Relaxed structures: Cd3SeTe2

The amount of As in Cd3SeTe2 was varied, by putting it in place of one Te atom (site 1 of 2) in cells of 36 and 12 atoms. In each cell the atoms and the lattice relaxed.

Cd3SeTe2 (P31m), relaxed in r2SCAN (VASP):
{"group": "P31m", "cell": {"a": 7.854, "c": 7.427}, "sites": [["Cd", "1a", 0, 0, 0.4939], ["Cd", "2b", "1/3", "2/3", 0.5187], ["Cd", "3c", 0, 0.3481, 0.99], ["Se", "2b", "1/3", "2/3", 0.8775], ["Te", "1a", 0, 0, 0.8753], ["Te", "3c", 0, 0.3388, 0.3728]]}

Cd3SeTe2 (P31m), relaxed in LDA (VASP):
{"group": "P31m", "cell": {"a": 7.692, "c": 7.285}, "sites": [["Cd", "1a", 0, 0, 0.4939], ["Cd", "2b", "1/3", "2/3", 0.5189], ["Cd", "3c", 0, 0.3477, 0.9902], ["Se", "2b", "1/3", "2/3", 0.8777], ["Te", "1a", 0, 0, 0.875], ["Te", "3c", 0, 0.3389, 0.3725]]}

Cd3SeTe2 (P31m), relaxed in PBE (CP2K):
{"group": "P31m", "cell": {"a": 7.966, "c": 7.537}, "sites": [["Cd", "1a", 0, 0, 0.4947], ["Cd", "2b", "1/3", "2/3", 0.5183], ["Cd", "3c", 0, 0.3484, 0.9901], ["Se", "2b", "1/3", "2/3", 0.877], ["Te", "1a", 0, 0, 0.8756], ["Te", "3c", 0, 0.3386, 0.373]]}

As substituting for Te (site 1 of 2) in Cd3SeTe2 (P31m), 8.33% As, relaxed in r2SCAN (VASP):
36
Lattice="3.9231 -6.7049 -7.4392 -7.8422 0 -7.437 3.9231 6.7049 -7.4392" pbc="T T T"
As 2.635 0 -19.563
Te -1.335 -2.238 -19.543
Te -1.335 2.238 -19.543
Cd 0.202 0 -18.702
Te 0.011 0 -15.844
Cd -1.345 -2.337 -14.953
Cd 2.718 0 -14.951
Cd -1.345 2.337 -14.953
Te 2.551 -4.434 -12.11
Te -1.327 -2.324 -12.104
Te -5.183 0 -12.124
Te 2.628 0 -12.108
Te -1.327 2.324 -12.104
Te 2.551 4.434 -12.11
Cd -0.02 0 -11.184
Cd -0.07 -4.67 -11.049
Cd -3.92 -2.25 -11.009
Cd 3.921 -2.239 -10.999
Cd 3.921 2.239 -10.999
Cd -3.92 2.25 -11.009
Cd -0.07 4.67 -11.049
Se 0.013 -4.478 -8.377
Se -3.919 -2.212 -8.354
Te 0.006 0 -8.365
Se -3.919 2.212 -8.354
Se 0.013 4.478 -8.377
Se 3.937 -2.247 -8.347
Se 3.937 2.247 -8.347
Cd 2.554 -4.403 -7.514
Cd -1.377 -2.353 -7.516
Cd 2.733 0 -7.529
Cd -1.377 2.353 -7.516
Cd 2.554 4.403 -7.514
Cd -5.09 0 -7.285
Cd 0.008 0 -3.759
Te 0.058 0 -0.935

As substituting for Te (site 1 of 2) in Cd3SeTe2 (P31m), 8.33% As, relaxed in LDA (VASP):
36
Lattice="3.8233 -6.5969 -7.3004 -7.6443 0 -7.2992 3.8233 6.5969 -7.3004" pbc="T T T"
Te -1.286 -2.2 -19.186
As 2.591 0 -19.207
Te -1.286 2.2 -19.186
Cd 0.196 0 -18.343
Te 0.003 0 -15.552
Cd -1.306 -2.298 -14.67
Cd 2.652 0 -14.67
Cd -1.306 2.298 -14.67
Te 2.487 -4.357 -11.882
Te -1.281 -2.274 -11.882
Te -5.05 0 -11.897
Te 2.581 0 -11.884
Te -1.281 2.274 -11.882
Te 2.487 4.357 -11.882
Cd -0.015 0 -10.971
Cd -0.089 -4.575 -10.845
Cd -3.819 -2.212 -10.806
Cd 3.827 -2.204 -10.791
Cd -3.819 2.212 -10.806
Cd 3.827 2.204 -10.791
Cd -0.089 4.575 -10.845
Se 0.001 -4.403 -8.223
Se -3.831 -2.173 -8.201
Se 3.831 -2.209 -8.189
Te -0.005 0 -8.206
Se -3.831 2.173 -8.201
Se 3.831 2.209 -8.189
Se 0.001 4.403 -8.223
Cd 2.488 -4.329 -7.375
Cd -1.342 -2.311 -7.369
Cd 2.661 0 -7.38
Cd -1.342 2.311 -7.369
Cd 2.488 4.329 -7.375
Cd -4.974 0 -7.165
Cd -0.005 0 -3.692
Te 0.044 0 -0.922

As substituting for Te (site 1 of 2) in Cd3SeTe2 (P31m), 8.33% As, relaxed in PBE (CP2K):
36
Lattice="3.9771 -6.8097 -7.5487 -7.9486 0 -7.5457 3.9771 6.8097 -7.5487" pbc="T T T"
Te -1.347 -2.274 -19.83
As 2.678 0 -19.85
Te -1.347 2.274 -19.83
Cd 0.212 0 -18.977
Te 0.013 0 -16.078
Cd -1.361 -2.37 -15.172
Cd 2.758 0 -15.169
Cd -1.361 2.37 -15.172
Te 2.592 -4.501 -12.288
Te -1.343 -2.351 -12.281
Te -5.255 0 -12.298
Te 2.669 0 -12.283
Te -1.343 2.351 -12.281
Te 2.592 4.501 -12.288
Cd -0.013 0 -11.337
Cd -0.071 -4.738 -11.219
Cd -3.972 -2.283 -11.17
Cd 3.978 -2.272 -11.159
Cd -3.972 2.283 -11.17
Cd 3.978 2.272 -11.159
Cd -0.071 4.738 -11.219
Se 0.008 -4.55 -8.505
Se 3.988 -2.282 -8.471
Se -3.976 -2.249 -8.476
Te 0.005 0 -8.482
Se -3.976 2.249 -8.476
Se 3.988 2.282 -8.471
Se 0.008 4.55 -8.505
Cd 2.585 -4.47 -7.625
Cd -1.398 -2.393 -7.629
Cd 2.776 0 -7.637
Cd -1.398 2.393 -7.629
Cd 2.585 4.47 -7.625
Cd -5.164 0 -7.388
Cd 0.004 0 -3.815
Te 0.049 0 -0.949

As substituting for Te (site 1 of 2) in Cd3SeTe2 (P31m), 25% As, relaxed in r2SCAN (VASP):
12
Lattice="0.0006 0 -7.4516 3.8422 -6.6477 -0.0004 -3.8422 -6.6477 0.0004" pbc="T T T"
Cd -1.161 -6.648 -7.318
Te 2.536 -8.905 -4.678
As -1.229 -6.648 -4.721
Te 2.536 -4.391 -4.678
Cd -3.657 -6.648 -3.796
Cd -0.092 -8.695 -3.596
Cd -0.092 -4.6 -3.596
Te -3.809 -6.648 -0.968
Se -0.016 -8.838 -0.944
Se -0.016 -4.457 -0.944
Cd 2.502 -8.959 -0.077
Cd 2.502 -4.336 -0.077

As substituting for Te (site 1 of 2) in Cd3SeTe2 (P31m), 25% As, relaxed in LDA (VASP):
12
Lattice="0.0025 0 -7.3118 3.7564 -6.5202 -0.0014 -3.7564 -6.5202 0.0014" pbc="T T T"
Cd -1.136 -6.52 -7.187
Te -1.272 -10.829 -4.59
As -1.194 -6.52 -4.636
Te -1.272 -2.212 -4.59
Cd -3.578 -6.52 -3.721
Cd -0.086 -8.538 -3.531
Cd -0.086 -4.502 -3.531
Te -3.728 -6.52 -0.952
Se -0.021 -8.668 -0.929
Se -0.021 -4.372 -0.929
Cd 2.446 -8.786 -0.066
Cd 2.446 -4.254 -0.066

As substituting for Te (site 1 of 2) in Cd3SeTe2 (P31m), 25% As, relaxed in PBE (CP2K):
12
Lattice="0.0011 0 -7.5544 3.8995 -6.753 -0.0007 -3.8995 -6.753 0.0007" pbc="T T T"
Cd -1.178 -6.753 -7.415
As -1.245 -6.753 -4.782
Te 2.578 -4.462 -4.744
Te -1.322 -2.291 -4.743
Cd -3.706 -6.753 -3.846
Cd -0.093 -8.833 -3.648
Cd -0.093 -4.673 -3.648
Se -0.02 -8.977 -0.956
Te -3.869 -6.753 -0.977
Se -0.02 -4.529 -0.956
Cd 2.536 -9.102 -0.084
Cd 2.536 -4.404 -0.084
